Relaxed structures: PdSe2

Biaxial strain was applied to PdSe2 in the (111) plane. Positive strain is tensile. The atoms and the rest of the lattice relaxed, so that the only stress is the imposed one.

PdSe2 (Pa-3), -0.8% biaxial strain in the (111) plane, relaxed in PBE (GPAW):
{"group": "R-3", "cell": {"a": 8.794, "c": 10.959}, "sites": [["Pd", "3b", 0, 0, 0.5], ["Pd", "9d", 0, 0.5, 0.5], ["Se", "6c", 0, 0, 0.1118], ["Se", "18f", 0.0162, 0.258, 0.3705]]}

PdSe2 (Pa-3), +0.8% biaxial strain in the (111) plane, relaxed in PBE (GPAW):
{"group": "R-3", "cell": {"a": 8.936, "c": 10.758}, "sites": [["Pd", "3a", 0, 0, 0], ["Pd", "9e", 0, 0.5, 0], ["Se", "6c", 0, 0, 0.3873], ["Se", "18f", 0.0179, 0.2591, 0.871]]}

PdSe2 (Pa-3), +1.6% biaxial strain in the (111) plane, relaxed in PBE (GPAW):
{"group": "R-3", "cell": {"a": 9.007, "c": 10.662}, "sites": [["Pd", "3b", 0, 0, 0.5], ["Pd", "9d", 0, 0.5, 0.5], ["Se", "6c", 0, 0, 0.1132], ["Se", "18f", 0.0187, 0.2597, 0.3713]]}

PdSe2 (Pa-3), +1.6% biaxial strain in the (111) plane, relaxed in rVV10 (VASP):
{"group": "R-3", "cell": {"a": 9.118, "c": 10.789}, "sites": [["Pd", "3a", 0, 0, 0], ["Pd", "9e", 0, 0.5, 0], ["Se", "6c", 0, 0, 0.3866], ["Se", "18f", 0.0182, 0.2595, 0.8714]]}

PdSe2 (Pa-3), +1.6% biaxial strain in the (111) plane, other dimensions held, relaxed in PBE (GPAW):
{"group": "R-3", "cell": {"a": 9.007, "c": 10.857}, "sites": [["Pd", "3b", 0, 0, 0.5], ["Pd", "9d", 0, 0.5, 0.5], ["Se", "6c", 0, 0, 0.1117], ["Se", "18f", 0.019, 0.2596, 0.3706]]}
